Relaxed structures: GaAlNP

Biaxial strain was applied to GaAlNP in the (0001) plane. Positive strain is tensile. Indices refer to the conventional cell of the ordered crystal (P3m1). The atoms and the rest of the lattice relaxed, so that the only stress is the imposed one.

GaAlNP (P3m1), -2% biaxial strain in the (0001) plane, relaxed in PBEsol (VASP):
{"group": "P3m1", "cell": {"a": 3.388, "c": 5.864}, "sites": [["Al", "1b", "1/3", "2/3", 0.4595], ["Ga", "1a", 0, 0, 0.0446], ["N", "1a", 0, 0, 0.381], ["P", "1b", "1/3", "2/3", 0.8649]]}

GaAlNP (P3m1), -1% biaxial strain in the (0001) plane, relaxed in PBEsol (VASP):
{"group": "P3m1", "cell": {"a": 3.423, "c": 5.836}, "sites": [["Al", "1b", "1/3", "2/3", 0.4586], ["Ga", "1a", 0, 0, 0.0434], ["N", "1a", 0, 0, 0.3815], ["P", "1b", "1/3", "2/3", 0.8665]]}

GaAlNP (P3m1), +1% biaxial strain in the (0001) plane, relaxed in PBEsol (VASP):
{"group": "P3m1", "cell": {"a": 3.492, "c": 5.776}, "sites": [["Al", "1b", "1/3", "2/3", 0.4572], ["Ga", "1a", 0, 0, 0.0406], ["N", "1a", 0, 0, 0.3825], ["P", "1b", "1/3", "2/3", 0.8696]]}

GaAlNP (P3m1), +2% biaxial strain in the (0001) plane, relaxed in PBEsol (VASP):
{"group": "P3m1", "cell": {"a": 3.526, "c": 5.744}, "sites": [["Al", "1b", "1/3", "2/3", 0.4569], ["Ga", "1a", 0, 0, 0.0389], ["N", "1a", 0, 0, 0.383], ["P", "1b", "1/3", "2/3", 0.8712]]}

GaAlNP (P3m1), +2% biaxial strain in the (0001) plane, other dimensions held, relaxed in PBEsol (VASP):
{"group": "P3m1", "cell": {"a": 3.526, "c": 5.808}, "sites": [["Al", "1b", "1/3", "2/3", 0.4577], ["Ga", "1a", 0, 0, 0.0398], ["N", "1a", 0, 0, 0.3816], ["P", "1b", "1/3", "2/3", 0.8709]]}
